Relaxed structures: InAl5N5P

One point defect at a time was put into InAl5N5P: P-on-Al antisite (site 5 of 5); O interstitial. The perfect cell has 48 atoms. Its lattice was held, and the atoms relaxed.

InAl5N5P (P3m1), relaxed in r2SCAN:
{"group": "P3m1", "cell": {"a": 3.276, "c": 16.308}, "sites": [["Al", "1a", 0, 0, 0.479], ["Al", "1a", 0, 0, 0.8453], ["Al", "1c", "2/3", "1/3", 0.331], ["Al", "1c", "2/3", "1/3", 0.6951], ["Al", "1c", "2/3", "1/3", 0.9949], ["In", "1a", 0, 0, 0.1632], ["N", "1a", 0, 0, 0.2992], ["N", "1a", 0, 0, 0.9603], ["N", "1c", "2/3", "1/3", 0.1093], ["N", "1c", "2/3", "1/3", 0.4475], ["N", "1c", "2/3", "1/3", 0.8108], ["P", "1a", 0, 0, 0.6244]]}

InAl5N5P (P3m1), relaxed in PBEsol:
{"group": "P3m1", "cell": {"a": 3.273, "c": 16.335}, "sites": [["Al", "1a", 0, 0, 0.1543], ["Al", "1a", 0, 0, 0.5225], ["Al", "1c", "2/3", "1/3", 0.0047], ["Al", "1c", "2/3", "1/3", 0.3042], ["Al", "1c", "2/3", "1/3", 0.6697], ["In", "1a", 0, 0, 0.8363], ["N", "1a", 0, 0, 0.0393], ["N", "1a", 0, 0, 0.7006], ["N", "1c", "2/3", "1/3", 0.1887], ["N", "1c", "2/3", "1/3", 0.5528], ["N", "1c", "2/3", "1/3", 0.8902], ["P", "1a", 0, 0, 0.3767]]}

InAl5N5P (P3m1), relaxed in r2SCAN+D3(BJ):
{"group": "P3m1", "cell": {"a": 3.264, "c": 16.258}, "sites": [["Al", "1a", 0, 0, 0.1548], ["Al", "1a", 0, 0, 0.521], ["Al", "1c", "2/3", "1/3", 0.0052], ["Al", "1c", "2/3", "1/3", 0.3049], ["Al", "1c", "2/3", "1/3", 0.669], ["In", "1a", 0, 0, 0.8366], ["N", "1a", 0, 0, 0.0397], ["N", "1a", 0, 0, 0.7006], ["N", "1c", "2/3", "1/3", 0.1891], ["N", "1c", "2/3", "1/3", 0.5524], ["N", "1c", "2/3", "1/3", 0.8908], ["P", "1a", 0, 0, 0.3759]]}

A neutral P-on-Al antisite (site 5 of 5) in InAl5N5P (P3m1), 48-atom cell, relaxed in r2SCAN:
{"group": "P3m1", "cell": {"a": 6.553, "c": 16.308}, "sites": [["Al", "1a", 0, 0, 0.328], ["Al", "1a", 0, 0, 0.6916], ["Al", "1c", "2/3", "1/3", 0.4807], ["Al", "1c", "2/3", "1/3", 0.8452], ["Al", "3d", 0.0011, 0.5006, 0.6948], ["Al", "3d", 0.0014, 0.5007, 0.3345], ["Al", "3d", 0.1659, 0.3318, 0.8406], ["Al", "3d", 0.1659, 0.3318, 0.4748], ["Al", "3d", 0.5022, 0.0044, 0.999], ["In", "1c", "2/3", "1/3", 0.1662], ["In", "3d", 0.1551, 0.3102, 0.1669], ["N", "1a", 0, 0, 0.0816], ["N", "1a", 0, 0, 0.4477], ["N", "1a", 0, 0, 0.8072], ["N", "1c", "2/3", "1/3", 0.3012], ["N", "1c", "2/3", "1/3", 0.9613], ["N", "3d", 0.0001, 0.5001, 0.8113], ["N", "3d", 0.0067, 0.5034, 0.1119], ["N", "3d", 0.1556, 0.3112, 0.9567], ["N", "3d", 0.1704, 0.3407, 0.3081], ["N", "3d", 0.5019, 0.0039, 0.451], ["P", "1a", 0, 0, 0.9854], ["P", "1c", "2/3", "1/3", 0.6262], ["P", "3d", 0.1678, 0.3356, 0.6231]]}

A neutral P-on-Al antisite (site 5 of 5) in InAl5N5P (P3m1), 48-atom cell, relaxed in PBEsol:
{"group": "P3m1", "cell": {"a": 6.546, "c": 16.335}, "sites": [["Al", "1a", 0, 0, 0.4803], ["Al", "1a", 0, 0, 0.8455], ["Al", "1b", "1/3", "2/3", 0.3277], ["Al", "1b", "1/3", "2/3", 0.692], ["Al", "3d", 0.0014, 0.5007, 0.474], ["Al", "3d", 0.0018, 0.5009, 0.8411], ["Al", "3d", 0.3297, 0.1649, 0.9988], ["Al", "3d", 0.334, 0.167, 0.3337], ["Al", "3d", 0.335, 0.1675, 0.6956], ["In", "1a", 0, 0, 0.166], ["In", "3d", 0.0216, 0.5108, 0.1668], ["N", "1a", 0, 0, 0.3008], ["N", "1a", 0, 0, 0.9616], ["N", "1b", "1/3", "2/3", 0.0833], ["N", "1b", "1/3", "2/3", 0.4474], ["N", "1b", "1/3", "2/3", 0.8077], ["N", "3d", 0.0251, 0.5126, 0.9573], ["N", "3d", 0.3294, 0.1647, 0.4506], ["N", "3d", 0.3335, 0.1668, 0.8122], ["N", "3d", 0.3401, 0.1701, 0.112], ["N", "3d", 0.5033, 0.0066, 0.3076], ["P", "1a", 0, 0, 0.6259], ["P", "1b", "1/3", "2/3", 0.9862], ["P", "3d", 0.5013, 0.0026, 0.6222]]}

A neutral P-on-Al antisite (site 5 of 5) in InAl5N5P (P3m1), 48-atom cell, relaxed in r2SCAN+D3(BJ):
{"group": "P3m1", "cell": {"a": 6.528, "c": 16.258}, "sites": [["Al", "1a", 0, 0, 0.3278], ["Al", "1a", 0, 0, 0.6916], ["Al", "1c", "2/3", "1/3", 0.4807], ["Al", "1c", "2/3", "1/3", 0.8452], ["Al", "3d", 0.0012, 0.5006, 0.6949], ["Al", "3d", 0.0012, 0.5006, 0.3345], ["Al", "3d", 0.1659, 0.3317, 0.4747], ["Al", "3d", 0.166, 0.3319, 0.8405], ["Al", "3d", 0.5019, 0.0038, 0.9989], ["In", "1c", "2/3", "1/3", 0.1663], ["In", "3d", 0.155, 0.31, 0.1671], ["N", "1a", 0, 0, 0.0816], ["N", "1a", 0, 0, 0.4478], ["N", "1a", 0, 0, 0.8073], ["N", "1c", "2/3", "1/3", 0.3013], ["N", "1c", "2/3", "1/3", 0.9613], ["N", "3d", 0.0001, 0.5001, 0.8113], ["N", "3d", 0.0071, 0.5035, 0.1119], ["N", "3d", 0.1559, 0.3118, 0.9567], ["N", "3d", 0.1704, 0.3409, 0.3082], ["N", "3d", 0.502, 0.0039, 0.4511], ["P", "1a", 0, 0, 0.9852], ["P", "1c", "2/3", "1/3", 0.626], ["P", "3d", 0.1678, 0.3356, 0.6228]]}

A neutral O interstitial in InAl5N5P (P3m1), 48-atom cell, relaxed in r2SCAN:
{"group": "P3m1", "cell": {"a": 6.553, "c": 16.308}, "sites": [["Al", "1a", 0, 0, 0.4648], ["Al", "1a", 0, 0, 0.8464], ["Al", "1b", "1/3", "2/3", 0.329], ["Al", "1b", "1/3", "2/3", 0.6961], ["Al", "1b", "1/3", "2/3", 0.9979], ["Al", "3d", 0.001, 0.5005, 0.8507], ["Al", "3d", 0.3319, 0.166, 0.996], ["Al", "3d", 0.3378, 0.1689, 0.3273], ["Al", "3d", 0.3638, 0.1819, 0.7029], ["Al", "3d", 0.5014, 0.0029, 0.4765], ["In", "1a", 0, 0, 0.1636], ["In", "3d", 0.5002, 0.0004, 0.1619], ["N", "1a", 0, 0, 0.2985], ["N", "1a", 0, 0, 0.9619], ["N", "1b", "1/3", "2/3", 0.1111], ["N", "1b", "1/3", "2/3", 0.4457], ["N", "1b", "1/3", "2/3", 0.8131], ["N", "3d", 0.0012, 0.5006, 0.2955], ["N", "3d", 0.0023, 0.5011, 0.9648], ["N", "3d", 0.3318, 0.1659, 0.11], ["N", "3d", 0.3393, 0.1697, 0.4416], ["N", "3d", 0.3415, 0.1708, 0.8185], ["O", "1a", 0, 0, 0.5674], ["P", "1a", 0, 0, 0.6622], ["P", "3d", 0.0021, 0.501, 0.623]]}

A neutral O interstitial in InAl5N5P (P3m1), 48-atom cell, relaxed in PBEsol:
{"group": "P3m1", "cell": {"a": 6.546, "c": 16.335}, "sites": [["Al", "1a", 0, 0, 0.4647], ["Al", "1a", 0, 0, 0.8469], ["Al", "1b", "1/3", "2/3", 0.3278], ["Al", "1b", "1/3", "2/3", 0.697], ["Al", "1b", "1/3", "2/3", 0.9985], ["Al", "3d", 0.0009, 0.5004, 0.8512], ["Al", "3d", 0.3318, 0.1659, 0.9962], ["Al", "3d", 0.3373, 0.1686, 0.3265], ["Al", "3d", 0.3683, 0.1841, 0.7041], ["Al", "3d", 0.5011, 0.0022, 0.4745], ["In", "1a", 0, 0, 0.1637], ["In", "3d", 0.5003, 0.0007, 0.1622], ["N", "1a", 0, 0, 0.2981], ["N", "1a", 0, 0, 0.9625], ["N", "1b", "1/3", "2/3", 0.1118], ["N", "1b", "1/3", "2/3", 0.4446], ["N", "1b", "1/3", "2/3", 0.8135], ["N", "3d", 0.0012, 0.5006, 0.2954], ["N", "3d", 0.0025, 0.5013, 0.9654], ["N", "3d", 0.3318, 0.1659, 0.1104], ["N", "3d", 0.3388, 0.1694, 0.4411], ["N", "3d", 0.3404, 0.1702, 0.8196], ["O", "1a", 0, 0, 0.5679], ["P", "1a", 0, 0, 0.6629], ["P", "3d", 0.0031, 0.5015, 0.6212]]}

A neutral O interstitial in InAl5N5P (P3m1), 48-atom cell, relaxed in r2SCAN+D3(BJ):
{"group": "P3m1", "cell": {"a": 6.528, "c": 16.258}, "sites": [["Al", "1a", 0, 0, 0.4647], ["Al", "1a", 0, 0, 0.8462], ["Al", "1b", "1/3", "2/3", 0.329], ["Al", "1b", "1/3", "2/3", 0.6961], ["Al", "1b", "1/3", "2/3", 0.9978], ["Al", "3d", 0.0011, 0.5006, 0.8507], ["Al", "3d", 0.3319, 0.1659, 0.9958], ["Al", "3d", 0.3378, 0.1689, 0.3273], ["Al", "3d", 0.3647, 0.1824, 0.7031], ["Al", "3d", 0.5014, 0.0028, 0.4765], ["In", "1a", 0, 0, 0.1637], ["In", "3d", 0.5002, 0.0005, 0.162], ["N", "1a", 0, 0, 0.2986], ["N", "1a", 0, 0, 0.9618], ["N", "1b", "1/3", "2/3", 0.1111], ["N", "1b", "1/3", "2/3", 0.4457], ["N", "1b", "1/3", "2/3", 0.8131], ["N", "3d", 0.0012, 0.5006, 0.2956], ["N", "3d", 0.0024, 0.5012, 0.9648], ["N", "3d", 0.3317, 0.1658, 0.1099], ["N", "3d", 0.3393, 0.1697, 0.4416], ["N", "3d", 0.3415, 0.1708, 0.8186], ["O", "1a", 0, 0, 0.5675], ["P", "1a", 0, 0, 0.6625], ["P", "3d", 0.0022, 0.5011, 0.6227]]}
